Relaxed structures: MgSnSi2O7

In MgSnSi2O7, one Si atom in 6 was replaced by Al, Ga or Ge. All runs used one cell of 33 atoms, in which the atoms and the lattice relaxed.

Al substituting for Si in MgSnSi2O7 (C2), 1 in 6, spin-polarized, relaxed in r2SCAN (VASP):
33
Lattice="-5.3293 -0.0214 -4.5072 -4.2347 -4.2677 4.7301 -4.2005 4.2338 4.7299" pbc="T T T"
Al -4.042 0.04 -2.825
O -5.677 0.441 -2.22
Si -7.195 0.057 -1.762
O -7.243 -1.366 -1.059
O -3.716 -0.061 -1.074
O -7.679 1.285 -0.819
Sn -6.346 -2.683 0.102
Mg -6.435 2.555 0.154
O -8.166 -2.757 0.954
O -8.33 2.728 1.133
O -5.122 -1.409 1.178
O -5.056 1.294 1.156
O -2.667 -0.022 1.328
O -9.217 -0.105 1.551
Si -5.372 -0.051 2.055
O -6.895 0.065 2.519
Si -8.425 -0.055 2.976
O -4.567 -0.123 3.478
O -11.013 -0.089 3.602
O -5.414 2.854 3.744
O -5.641 -2.955 3.82
O -8.657 -1.399 3.885
O -8.71 1.257 3.926
Sn -4.21 1.488 4.728
Mg -4.376 -1.665 4.839
Sn -7.477 -2.72 4.862
Mg -7.416 2.564 4.881
O -6.089 1.276 5.697
O -6.262 -1.395 5.815
O -10.446 -0.079 6.287
Si -6.441 0.001 6.664
O -8.01 0.171 7.022
Si -9.476 -0.031 7.632

Al substituting for Si in MgSnSi2O7 (C2), 1 in 6, spin-polarized, relaxed in PBEsol (VASP):
33
Lattice="-5.3244 -0.0038 -4.5568 -4.179 -4.2807 4.7377 -4.1684 4.2636 4.7319" pbc="T T T"
Al -4.03 0.014 -2.82
O -5.684 0.273 -2.207
Si -7.233 0.038 -1.771
O -3.653 -0.052 -1.074
O -7.425 -1.367 -0.997
O -7.641 1.336 -0.874
Sn -6.34 -2.668 0.089
Mg -6.378 2.59 0.11
O -8.131 -2.772 0.999
O -5.104 -1.382 1.147
O -5.016 1.339 1.121
O -8.248 2.742 1.096
O -2.656 -0.022 1.326
O -9.195 -0.075 1.501
Si -5.345 -0.009 2.023
O -6.874 0.125 2.487
Si -8.413 -0.022 2.949
O -4.531 -0.074 3.451
O -10.908 -0.056 3.564
O -5.385 2.885 3.737
O -5.545 -2.941 3.795
O -8.598 -1.385 3.861
O -8.676 1.316 3.898
Sn -4.165 1.529 4.726
Sn -7.378 -2.701 4.84
Mg -4.22 -1.645 4.753
Mg -7.357 2.6 4.86
O -6.024 1.329 5.706
O -6.149 -1.391 5.787
O -10.35 -0.059 6.26
Si -6.323 0.007 6.648
O -7.903 0.167 7.009
Si -9.381 -0.012 7.616

Ga substituting for Si in MgSnSi2O7 (C2), 1 in 6, spin-polarized, relaxed in r2SCAN (VASP):
33
Lattice="-5.4937 -0.0357 -4.5118 -4.278 -4.1576 4.6227 -4.2806 4.2375 4.6928" pbc="T T T"
Ga -4.343 0.111 -2.824
O -6.027 0.898 -2.675
Si -7.283 0.177 -1.922
O -6.794 -1.218 -1.326
O -3.82 -0.091 -1.081
O -7.853 1.212 -0.801
Sn -6.343 -2.616 -0.01
Sn -3.418 1.489 0.134
Mg -6.61 2.526 0.198
O -8.233 -2.573 0.695
O -8.547 2.723 1.065
O -5.149 -1.435 1.154
O -5.217 1.266 1.181
O -2.848 -0.047 1.374
O -9.44 -0.097 1.506
Si -5.47 -0.109 2.049
O -7.038 -0.089 2.403
Si -8.561 -0.069 2.883
O -4.712 -0.147 3.501
O -11.248 -0.013 3.49
O -5.85 -2.835 3.732
O -5.497 2.877 3.707
O -8.903 -1.394 3.767
O -8.774 1.242 3.834
Sn -4.286 1.491 4.66
Mg -7.515 2.593 4.788
Mg -4.628 -1.721 4.982
O -6.178 1.335 5.628
O -6.584 -1.264 5.751
O -10.495 0.021 6.088
Si -6.63 0.118 6.615
O -8.133 0.434 7.1
Si -9.663 0.125 7.507

Ga substituting for Si in MgSnSi2O7 (C2), 1 in 6, spin-polarized, relaxed in PBEsol (VASP):
33
Lattice="-5.4997 -0.0307 -4.5298 -4.2694 -4.1691 4.6297 -4.2778 4.2525 4.6976" pbc="T T T"
Ga -4.345 0.12 -2.831
O -6.033 0.9 -2.696
Si -7.296 0.183 -1.939
O -6.814 -1.227 -1.346
O -3.805 -0.09 -1.097
O -7.852 1.226 -0.803
Sn -6.352 -2.619 -0.011
Sn -3.418 1.495 0.115
Mg -6.599 2.54 0.187
O -8.229 -2.574 0.705
O -5.141 -1.442 1.148
O -8.541 2.742 1.057
O -5.218 1.284 1.172
O -2.874 -0.046 1.378
O -9.447 -0.089 1.491
Si -5.456 -0.102 2.043
O -7.034 -0.078 2.402
Si -8.567 -0.06 2.879
O -4.699 -0.144 3.507
O -11.227 -0.016 3.486
O -5.834 -2.827 3.735
O -5.515 2.884 3.718
O -8.91 -1.396 3.767
O -8.775 1.263 3.829
Sn -4.283 1.505 4.666
Mg -7.509 2.608 4.778
Mg -4.61 -1.73 4.987
O -6.174 1.348 5.637
O -6.565 -1.275 5.753
O -10.488 0.019 6.084
Si -6.612 0.112 6.625
O -8.121 0.429 7.118
Si -9.664 0.128 7.517

Ge substituting for Si in MgSnSi2O7 (C2), 1 in 6, relaxed in r2SCAN (VASP):
33
Lattice="-5.5039 -0.0336 -4.4855 -4.2978 -4.1637 4.6121 -4.2889 4.212 4.6642" pbc="T T T"
Ge -4.413 0.113 -2.755
O -6.045 0.792 -2.584
Si -7.381 0.14 -1.867
O -7.014 -1.249 -1.2
O -3.824 -0.093 -1.127
O -7.906 1.27 -0.808
Sn -6.392 -2.657 0.02
Mg -6.578 2.522 0.156
O -8.27 -2.661 0.848
O -5.194 -1.446 1.141
O -5.204 1.26 1.125
O -8.61 2.779 1.1
O -2.869 -0.056 1.344
O -9.422 -0.09 1.461
Si -5.477 -0.101 2.014
O -7.035 -0.014 2.394
Si -8.567 -0.059 2.846
O -4.704 -0.16 3.455
O -11.261 -0.05 3.487
O -5.829 -2.855 3.735
O -8.875 -1.407 3.712
O -5.487 2.849 3.678
O -8.827 1.24 3.799
Sn -4.31 1.475 4.629
Sn -7.681 -2.67 4.723
Mg -7.562 2.55 4.765
Mg -4.616 -1.71 4.941
O -6.19 1.317 5.601
O -6.55 -1.292 5.725
O -10.489 -0.035 6.058
Si -6.62 0.092 6.592
O -8.132 0.396 7.057
Si -9.657 0.086 7.471

Ge substituting for Si in MgSnSi2O7 (C2), 1 in 6, relaxed in PBEsol (VASP):
33
Lattice="-5.4997 -0.0315 -4.509 -4.2816 -4.1782 4.6224 -4.2755 4.229 4.6741" pbc="T T T"
Ge -4.389 0.112 -2.775
O -6.032 0.787 -2.613
Si -7.376 0.142 -1.886
O -7.026 -1.262 -1.221
O -3.811 -0.09 -1.135
O -7.889 1.289 -0.824
Sn -6.379 -2.655 0.01
Mg -6.566 2.535 0.146
O -8.253 -2.66 0.841
O -5.166 -1.455 1.133
O -5.198 1.277 1.126
O -8.575 2.786 1.091
O -2.883 -0.053 1.344
O -9.412 -0.088 1.45
Si -5.447 -0.101 2.012
O -7.015 -0.026 2.397
Si -8.556 -0.057 2.846
O -4.674 -0.162 3.466
O -11.223 -0.045 3.489
O -5.809 -2.852 3.74
O -8.874 -1.412 3.72
O -5.499 2.857 3.692
O -8.8 1.257 3.799
Sn -4.294 1.486 4.638
Sn -7.661 -2.672 4.728
Mg -7.528 2.565 4.76
Mg -4.591 -1.716 4.948
O -6.169 1.329 5.613
O -6.514 -1.303 5.737
O -10.487 -0.03 6.068
Si -6.587 0.09 6.606
O -8.111 0.389 7.069
Si -9.644 0.087 7.487
